Relaxed structures: CuIn2Se3Br

A uniaxial stress strained CuIn2Se3Br along [100]. Positive strain is tensile. Indices refer to the conventional cell of the ordered crystal (P1). The atoms and the rest of the lattice relaxed, so that the only stress is the imposed one.

CuIn2Se3Br (P1), relaxed in PBE (GPAW):
7
Lattice="5.8654 -0.0024 -0.0065 -0.2165 -0.0144 -5.9653 -2.6983 5.8986 2.9973" pbc="T T T"
Se 4.016 1.457 -4.411
In 0.057 2.733 -3.156
Cu 3.105 0.232 -2.551
Br -1.458 4.396 -1.568
Se 1.517 1.541 -1.351
In 5.622 0.031 -0.134
Se 1.687 4.301 1.253

CuIn2Se3Br (P1), -1% uniaxial strain along [100], relaxed in PBE (GPAW):
7
Lattice="5.807 -0.0075 -0.0138 -0.2067 -0.015 -5.9823 -2.6805 5.9218 3.0101" pbc="T T T"
Se 3.968 1.449 -4.429
In 0.058 2.742 -3.165
Cu 3.074 0.223 -2.563
Br -1.445 4.413 -1.573
Se 1.513 1.553 -1.352
In 5.564 0.034 -0.143
Se 1.67 4.314 1.255

CuIn2Se3Br (P1), +1% uniaxial strain along [100], relaxed in PBE (GPAW):
7
Lattice="5.9243 0.0033 0.003 -0.2284 -0.014 -5.9509 -2.7148 5.8742 2.985" pbc="T T T"
Se 4.063 1.464 -4.393
In 0.054 2.722 -3.148
Cu 3.136 0.243 -2.538
Br -1.474 4.378 -1.566
Se 1.521 1.528 -1.35
In 5.681 0.028 -0.123
Se 1.706 4.289 1.253

CuIn2Se3Br (P1), +2% uniaxial strain along [100], relaxed in PBE (GPAW):
7
Lattice="5.9829 0.0096 0.0143 -0.2418 -0.0134 -5.9389 -2.7299 5.8489 2.9728" pbc="T T T"
Se 4.109 1.472 -4.376
In 0.051 2.711 -3.143
Cu 3.168 0.254 -2.525
Br -1.49 4.36 -1.565
Se 1.523 1.516 -1.35
In 5.738 0.025 -0.111
Se 1.725 4.276 1.254

CuIn2Se3Br (P1), +2% uniaxial strain along [100], other dimensions held, relaxed in PBE (GPAW):
7
Lattice="5.9829 -0.0023 -0.0062 -0.2214 -0.0145 -5.9655 -2.7519 5.8976 2.9974" pbc="T T T"
Se 4.128 1.456 -4.405
In 0.058 2.734 -3.154
Cu 3.172 0.253 -2.546
Br -1.491 4.388 -1.582
Se 1.527 1.519 -1.367
In 5.743 0.022 -0.13
Se 1.699 4.316 1.267
